Relaxed structures: Mn3Ge

In Mn3Ge, every Ge atom was replaced by Si, Sn or Pb. Each began in the structure of Mn3Ge, and the atoms and the lattice relaxed within its symmetry.

Mn3Ge (Pm-3m), spin-polarized, relaxed in r2SCAN+rVV10 (our DFT code):
{"group": "Pm-3m", "cell": {"a": 3.766}, "sites": [["Ge", "1a", 0, 0, 0], ["Mn", "3c", 0, 0.5, 0.5]]}

Mn3Ge (Pm-3m), spin-polarized, relaxed in MS-PBEl (VASP) (doubtful):
{"group": "Pm-3m", "cell": {"a": 3.671}, "sites": [["Ge", "1a", 0, 0, 0], ["Mn", "3c", 0, 0.5, 0.5]]}

Mn3Ge (Pm-3m), spin-polarized, relaxed in HISS (our DFT code) (doubtful):
{"group": "Pm-3m", "cell": {"a": 4.125}, "sites": [["Ge", "1a", 0, 0, 0], ["Mn", "3c", 0, 0.5, 0.5]]}

Mn3Si (Pm-3m), spin-polarized, relaxed in r2SCAN (our DFT code):
{"group": "Pm-3m", "cell": {"a": 3.632}, "sites": [["Mn", "3c", 0, 0.5, 0.5], ["Si", "1a", 0, 0, 0]]}

Mn3Si (Pm-3m), spin-polarized, relaxed in MS-PBEl (VASP):
{"group": "Pm-3m", "cell": {"a": 3.572}, "sites": [["Mn", "3c", 0, 0.5, 0.5], ["Si", "1a", 0, 0, 0]]}

Mn3Si (Pm-3m), spin-polarized, relaxed in HISS (our DFT code) (doubtful):
{"group": "Pm-3m", "cell": {"a": 4.06}, "sites": [["Mn", "3c", 0, 0.5, 0.5], ["Si", "1a", 0, 0, 0]]}

Mn3Si (Pm-3m), spin-polarized, relaxed in HSE06 (our DFT code) (doubtful):
{"group": "Pm-3m", "cell": {"a": 3.978}, "sites": [["Mn", "3c", 0, 0.5, 0.5], ["Si", "1a", 0, 0, 0]]}

Mn3Sn (Pm-3m), spin-polarized, not the ground state, relaxed in MS-PBEl (VASP):
{"group": "Pm-3m", "cell": {"a": 3.927}, "sites": [["Mn", "3c", 0, 0.5, 0.5], ["Sn", "1a", 0, 0, 0]]}

Mn3Sn (Pm-3m), spin-polarized, not the ground state, relaxed in HISS (our DFT code):
{"group": "Pm-3m", "cell": {"a": 4.284}, "sites": [["Mn", "3c", 0, 0.5, 0.5], ["Sn", "1a", 0, 0, 0]]}

Mn3Sn (Pm-3m), spin-polarized, not the ground state, relaxed in HSE06 (our DFT code):
{"group": "Pm-3m", "cell": {"a": 4.239}, "sites": [["Mn", "3c", 0, 0.5, 0.5], ["Sn", "1a", 0, 0, 0]]}

Mn3Pb (Pm-3m), spin-polarized, not the ground state, relaxed in MS-PBEl (VASP):
{"group": "Pm-3m", "cell": {"a": 4.099}, "sites": [["Mn", "3c", 0, 0.5, 0.5], ["Pb", "1a", 0, 0, 0]]}

Mn3Pb (Pm-3m), spin-polarized, not the ground state, relaxed in HISS (our DFT code):
{"group": "Pm-3m", "cell": {"a": 4.369}, "sites": [["Mn", "3c", 0, 0.5, 0.5], ["Pb", "1a", 0, 0, 0]]}

Mn3Pb (Pm-3m), spin-polarized, not the ground state, relaxed in HSE06 (our DFT code):
{"group": "Pm-3m", "cell": {"a": 4.331}, "sites": [["Mn", "3c", 0, 0.5, 0.5], ["Pb", "1a", 0, 0, 0]]}

Mn3Si (Pm-3m), held on the lattice of Mn3Ge, spin-polarized, relaxed in r2SCAN+rVV10 (our DFT code):
{"group": "Pm-3m", "cell": {"a": 3.766}, "sites": [["Mn", "3c", 0, 0.5, 0.5], ["Si", "1a", 0, 0, 0]]}

Mn3Si (Pm-3m), held on the lattice of Mn3Ge, spin-polarized, relaxed in MS-PBEl (VASP) (doubtful):
{"group": "Pm-3m", "cell": {"a": 3.671}, "sites": [["Mn", "3c", 0, 0.5, 0.5], ["Si", "1a", 0, 0, 0]]}

Mn3Si (Pm-3m), held on the lattice of Mn3Ge, spin-polarized, relaxed in HISS (our DFT code) (doubtful):
{"group": "Pm-3m", "cell": {"a": 4.13}, "sites": [["Mn", "3c", 0, 0.5, 0.5], ["Si", "1a", 0, 0, 0]]}

Mn3Si (Pm-3m), held on the lattice of Mn3Ge, spin-polarized, relaxed in HSE06 (our DFT code) (doubtful):
{"group": "Pm-3m", "cell": {"a": 4.067}, "sites": [["Mn", "3c", 0, 0.5, 0.5], ["Si", "1a", 0, 0, 0]]}
